Relaxed structures: BaCuCrTe3

Films of BaCuCrTe3 with (010) faces were cut to different thicknesses. Each has the bulk's composition, and bare surfaces. Indices refer to the conventional cell of the ordered crystal (P21/m). The in-plane lattice was held at the bulk's, and all atoms relaxed.

The (010) surface of BaCuCrTe3 (P21/m), 4.2 Å film, spin-polarized, relaxed in r2SCAN:
12
Lattice="9.646 -0.044 0 -2.3661 8.4293 0 0 0 15.0949" pbc="T T F"
Te 8.552 3.716 5.824
Te -0.877 7.981 6.002
Cu 1.378 8.265 7.009
Te 4.742 2.219 7.146
Ba 5.939 5.979 7.078
Cr -0.03 5.794 7.184
Cr 7.31 2.591 7.91
Te 2.538 6.167 7.949
Ba 1.341 2.407 8.017
Cu 5.901 0.12 8.086
Te 8.157 0.404 9.092
Te -1.272 4.669 9.271

The (010) surface of BaCuCrTe3 (P21/m), 4.2 Å film, spin-polarized, relaxed in PBEsol:
12
Lattice="9.5223 -0.0006 0 -2.2992 8.1183 0 0 0 15.0949" pbc="T T F"
Te 8.492 3.573 5.877
Te -0.865 7.738 6.018
Ba 5.869 5.76 6.995
Cu 1.383 7.996 7.011
Te 4.711 2.226 7.164
Cr -0.007 5.606 7.177
Cr 7.23 2.512 7.918
Te 2.512 5.892 7.931
Cu 5.84 0.122 8.084
Ba 1.354 2.358 8.1
Te 8.088 0.38 9.077
Te -1.269 4.545 9.218

The (010) surface of BaCuCrTe3 (P21/m), 6.3 Å film, spin-polarized, relaxed in r2SCAN:
18
Lattice="9.646 -0.044 0 -2.3661 8.4293 0 0 0 17.1897" pbc="T T F"
Te 5.162 1.345 6.127
Ba 5.164 7.056 6.299
Te -0.049 3.959 6.375
Te -0.774 7.491 6.57
Cr 7.355 2.739 7.003
Cu 1.636 7.784 7.297
Cu 5.707 0.829 8.595
Te 8.444 0.839 8.595
Ba 2.069 2.117 8.595
Te 6.724 4.829 8.595
Cr -0.284 5.688 8.595
Te 2.788 5.874 8.595
Cu 1.636 7.784 9.893
Cr 7.355 2.739 10.187
Te -0.774 7.491 10.62
Te -0.049 3.959 10.815
Ba 5.164 7.056 10.891
Te 5.162 1.345 11.063

The (010) surface of BaCuCrTe3 (P21/m), 6.3 Å film, spin-polarized, relaxed in PBEsol:
18
Lattice="9.5223 -0.0006 0 -2.2992 8.1183 0 0 0 17.1897" pbc="T T F"
Te 5.113 1.325 6.136
Ba 5.119 6.793 6.297
Te -0.088 3.813 6.442
Te -0.763 7.29 6.58
Cr 7.253 2.644 7.081
Cu 1.636 7.49 7.307
Cu 5.668 0.835 8.595
Te 8.387 0.784 8.595
Ba 2.027 2.049 8.595
Te 6.739 4.759 8.595
Cr -0.169 5.565 8.595
Te 2.797 5.607 8.595
Cu 1.636 7.49 9.883
Cr 7.253 2.644 10.109
Te -0.763 7.29 10.61
Te -0.088 3.813 10.748
Ba 5.119 6.793 10.892
Te 5.113 1.325 11.054

The (010) surface of BaCuCrTe3 (P21/m), 8.4 Å film, spin-polarized, relaxed in r2SCAN:
24
Lattice="9.646 -0.044 0 -2.3661 8.4293 0 0 0 19.2846" pbc="T T F"
Te 5.28 1.165 6.031
Te -0.293 3.668 6.28
Te -0.79 7.408 6.288
Ba 5.419 7.05 6.587
Cu 1.59 7.648 7.022
Cr 7.21 2.506 7.262
Ba 2.143 1.951 7.976
Cr -0.225 5.581 8.286
Cu 5.505 0.479 8.664
Te 2.719 6.18 8.726
Te 6.88 4.638 8.782
Te 8.091 0.849 9.077
Te -0.811 7.537 10.207
Te 0.4 3.747 10.503
Te 4.561 2.205 10.559
Cu 1.775 7.907 10.621
Cr 7.505 2.805 10.999
Ba 5.137 6.434 11.309
Cr 0.07 5.879 12.023
Cu 5.689 0.737 12.262
Ba 1.861 1.336 12.697
Te 8.07 0.977 12.997
Te 7.573 4.717 13.004
Te 2 7.22 13.254

The (010) surface of BaCuCrTe3 (P21/m), 8.4 Å film, spin-polarized, relaxed in PBEsol:
24
Lattice="9.5223 -0.0006 0 -2.2992 8.1183 0 0 0 19.2846" pbc="T T F"
Te 5.174 1.164 6.106
Te -0.353 3.508 6.327
Te -0.775 7.135 6.328
Ba 5.359 6.806 6.637
Cu 1.576 7.323 7.092
Cr 7.106 2.404 7.357
Ba 2.159 1.962 7.959
Cr -0.16 5.374 8.306
Cu 5.445 0.489 8.682
Te 6.838 4.532 8.836
Te 2.726 5.891 8.77
Te 8.003 0.806 9.147
Te -0.78 7.312 10.138
Te 0.385 3.586 10.449
Te 4.497 2.227 10.514
Cu 1.779 7.628 10.603
Cr 7.383 2.744 10.978
Ba 5.064 6.156 11.326
Cr 0.117 5.714 11.928
Cu 5.648 0.794 12.193
Ba 1.864 1.312 12.647
Te 7.998 0.983 12.957
Te 7.576 4.61 12.957
Te 2.049 6.954 13.179

The (010) surface of BaCuCrTe3 (P21/m), 10.5 Å film, spin-polarized, relaxed in r2SCAN:
30
Lattice="9.646 -0.044 0 -2.3661 8.4293 0 0 0 21.3795" pbc="T T F"
Te 5.277 1.362 5.982
Ba 5.283 7.122 6.341
Te -0.028 3.888 6.371
Te -0.873 7.527 6.466
Cu 1.57 7.863 6.919
Cr 7.401 2.628 6.992
Ba 2.034 1.924 8.346
Cr -0.217 5.736 8.497
Te 2.618 6.195 8.512
Cu 5.551 0.484 8.589
Te 6.883 4.666 8.558
Te 8.191 0.939 8.819
Te 4.743 1.901 10.69
Cr 7.371 2.86 10.69
Te 0.246 3.963 10.69
Ba 5.176 6.595 10.69
Te -0.712 7.51 10.69
Cu 1.915 7.74 10.69
Te 8.191 0.939 12.56
Cu 5.551 0.484 12.79
Te 6.883 4.666 12.822
Cr -0.217 5.736 12.882
Te 2.618 6.195 12.867
Ba 2.034 1.924 13.033
Cr 7.401 2.628 14.387
Cu 1.57 7.863 14.461
Te -0.873 7.527 14.914
Te -0.028 3.888 15.008
Ba 5.283 7.122 15.038
Te 5.277 1.362 15.398

The (010) surface of BaCuCrTe3 (P21/m), 10.5 Å film, spin-polarized, relaxed in PBEsol:
30
Lattice="9.5223 -0.0006 0 -2.2992 8.1183 0 0 0 21.3795" pbc="T T F"
Te 5.174 1.363 6.087
Te -0.054 3.757 6.429
Ba 5.209 6.869 6.407
Te -0.88 7.288 6.527
Cu 1.544 7.546 7.01
Cr 7.329 2.514 7.079
Ba 2.057 1.937 8.39
Cr -0.163 5.576 8.52
Cu 5.527 0.519 8.613
Te 6.863 4.55 8.59
Te 2.61 5.897 8.561
Te 8.161 0.899 8.881
Te 4.711 1.896 10.69
Cr 7.293 2.787 10.69
Te 0.235 3.853 10.69
Ba 5.099 6.316 10.69
Te -0.686 7.288 10.69
Cu 1.923 7.446 10.69
Te 8.161 0.899 12.498
Cu 5.527 0.519 12.766
Te 6.863 4.55 12.79
Te 2.61 5.897 12.819
Cr -0.163 5.576 12.859
Ba 2.057 1.937 12.989
Cr 7.329 2.514 14.301
Cu 1.544 7.546 14.37
Te -0.88 7.288 14.852
Te -0.054 3.757 14.951
Ba 5.209 6.869 14.972
Te 5.174 1.363 15.292
